Relaxed structures: TiB2

A uniaxial stress strained TiB2 along [11-20]. Positive strain is tensile. The atoms and the rest of the lattice relaxed, so that the only stress is the imposed one.

TiB2 (P6/mmm), relaxed in MS1 (VASP):
{"group": "P6/mmm", "cell": {"a": 3.02, "c": 3.247}, "sites": [["B", "2d", "1/3", "2/3", 0.5], ["Ti", "1a", 0, 0, 0]]}

TiB2 (P6/mmm), -0.75% uniaxial strain along [11-20], relaxed in r2SCAN (our DFT code):
{"group": "Cmmm", "cell": {"a": 3.002, "b": 5.242, "c": 3.227}, "sites": [["B", "4j", 0, 0.3335, 0.5], ["Ti", "2a", 0, 0, 0]]}

TiB2 (P6/mmm), -0.75% uniaxial strain along [11-20], relaxed in PBEsol (our DFT code):
{"group": "Cmmm", "cell": {"a": 2.995, "b": 5.229, "c": 3.19}, "sites": [["B", "4j", 0, 0.3335, 0.5], ["Ti", "2a", 0, 0, 0]]}

TiB2 (P6/mmm), -0.75% uniaxial strain along [11-20], relaxed in MS1 (VASP):
{"group": "Cmmm", "cell": {"a": 2.997, "b": 5.233, "c": 3.252}, "sites": [["B", "4j", 0, 0.3335, 0.5], ["Ti", "2a", 0, 0, 0]]}

TiB2 (P6/mmm), -0.75% uniaxial strain along [11-20], relaxed in r2SCAN+rVV10 (VASP):
{"group": "Cmmm", "cell": {"a": 3.003, "b": 5.243, "c": 3.224}, "sites": [["B", "4j", 0, 0.3335, 0.5], ["Ti", "2a", 0, 0, 0]]}

TiB2 (P6/mmm), -0.75% uniaxial strain along [11-20], relaxed in HSE06 (our DFT code):
{"group": "Cmmm", "cell": {"a": 2.993, "b": 5.226, "c": 3.202}, "sites": [["B", "4j", 0, 0.3334, 0.5], ["Ti", "2a", 0, 0, 0]]}

TiB2 (P6/mmm), -1.5% uniaxial strain along [11-20], relaxed in r2SCAN (our DFT code):
{"group": "Cmmm", "cell": {"a": 2.98, "b": 5.245, "c": 3.232}, "sites": [["B", "4j", 0, 0.3336, 0.5], ["Ti", "2a", 0, 0, 0]]}

TiB2 (P6/mmm), -1.5% uniaxial strain along [11-20], relaxed in PBEsol (our DFT code):
{"group": "Cmmm", "cell": {"a": 2.972, "b": 5.232, "c": 3.195}, "sites": [["B", "4j", 0, 0.3337, 0.5], ["Ti", "2a", 0, 0, 0]]}

TiB2 (P6/mmm), -1.5% uniaxial strain along [11-20], relaxed in MS1 (VASP):
{"group": "Cmmm", "cell": {"a": 2.975, "b": 5.236, "c": 3.257}, "sites": [["B", "4j", 0, 0.3336, 0.5], ["Ti", "2a", 0, 0, 0]]}

TiB2 (P6/mmm), -1.5% uniaxial strain along [11-20], relaxed in r2SCAN+rVV10 (VASP):
{"group": "Cmmm", "cell": {"a": 2.98, "b": 5.246, "c": 3.23}, "sites": [["B", "4j", 0, 0.3336, 0.5], ["Ti", "2a", 0, 0, 0]]}

TiB2 (P6/mmm), -1.5% uniaxial strain along [11-20], relaxed in HSE06 (our DFT code):
{"group": "Cmmm", "cell": {"a": 2.97, "b": 5.229, "c": 3.207}, "sites": [["B", "4j", 0, 0.3336, 0.5], ["Ti", "2a", 0, 0, 0]]}

TiB2 (P6/mmm), -2.25% uniaxial strain along [11-20], relaxed in r2SCAN (our DFT code):
{"group": "Cmmm", "cell": {"a": 2.957, "b": 5.248, "c": 3.237}, "sites": [["B", "4j", 0, 0.3338, 0.5], ["Ti", "2a", 0, 0, 0]]}

TiB2 (P6/mmm), -2.25% uniaxial strain along [11-20], relaxed in PBEsol (our DFT code):
{"group": "Cmmm", "cell": {"a": 2.95, "b": 5.236, "c": 3.2}, "sites": [["B", "4j", 0, 0.3339, 0.5], ["Ti", "2a", 0, 0, 0]]}

TiB2 (P6/mmm), -2.25% uniaxial strain along [11-20], relaxed in optB86b-vdW (VASP):
{"group": "Cmmm", "cell": {"a": 2.96, "b": 5.254, "c": 3.231}, "sites": [["B", "4j", 0, 0.3338, 0.5], ["Ti", "2a", 0, 0, 0]]}

TiB2 (P6/mmm), -2.25% uniaxial strain along [11-20], relaxed in MS1 (VASP):
{"group": "Cmmm", "cell": {"a": 2.952, "b": 5.239, "c": 3.263}, "sites": [["B", "4j", 0, 0.3338, 0.5], ["Ti", "2a", 0, 0, 0]]}

TiB2 (P6/mmm), -2.25% uniaxial strain along [11-20], relaxed in r2SCAN+rVV10 (VASP):
{"group": "Cmmm", "cell": {"a": 2.957, "b": 5.249, "c": 3.235}, "sites": [["B", "4j", 0, 0.3338, 0.5], ["Ti", "2a", 0, 0, 0]]}

TiB2 (P6/mmm), -2.25% uniaxial strain along [11-20], relaxed in HSE06 (our DFT code):
{"group": "Cmmm", "cell": {"a": 2.948, "b": 5.232, "c": 3.213}, "sites": [["B", "4j", 0, 0.3337, 0.5], ["Ti", "2a", 0, 0, 0]]}

TiB2 (P6/mmm), -2.25% uniaxial strain along [11-20], relaxed in LDA (CP2K):
{"group": "Cmmm", "cell": {"a": 2.924, "b": 5.19, "c": 3.173}, "sites": [["B", "4j", 0, 0.3339, 0.5], ["Ti", "2a", 0, 0, 0]]}

TiB2 (P6/mmm), -2.25% uniaxial strain along [11-20], other dimensions held, relaxed in r2SCAN (our DFT code):
{"group": "Cmmm", "cell": {"a": 2.957, "b": 5.24, "c": 3.222}, "sites": [["B", "4j", 0, 0.3337, 0.5], ["Ti", "2a", 0, 0, 0]]}

TiB2 (P6/mmm), -2.25% uniaxial strain along [11-20], other dimensions held, relaxed in PBEsol (our DFT code):
{"group": "Cmmm", "cell": {"a": 2.95, "b": 5.227, "c": 3.184}, "sites": [["B", "4j", 0, 0.3339, 0.5], ["Ti", "2a", 0, 0, 0]]}

TiB2 (P6/mmm), -2.25% uniaxial strain along [11-20], other dimensions held, relaxed in MS1 (VASP):
{"group": "Cmmm", "cell": {"a": 2.952, "b": 5.23, "c": 3.247}, "sites": [["B", "4j", 0, 0.3337, 0.5], ["Ti", "2a", 0, 0, 0]]}

TiB2 (P6/mmm), -2.25% uniaxial strain along [11-20], other dimensions held, relaxed in r2SCAN+rVV10 (VASP):
{"group": "Cmmm", "cell": {"a": 2.957, "b": 5.24, "c": 3.219}, "sites": [["B", "4j", 0, 0.3338, 0.5], ["Ti", "2a", 0, 0, 0]]}

TiB2 (P6/mmm), -2.25% uniaxial strain along [11-20], other dimensions held, relaxed in HSE06 (our DFT code):
{"group": "Cmmm", "cell": {"a": 2.948, "b": 5.223, "c": 3.197}, "sites": [["B", "4j", 0, 0.3337, 0.5], ["Ti", "2a", 0, 0, 0]]}
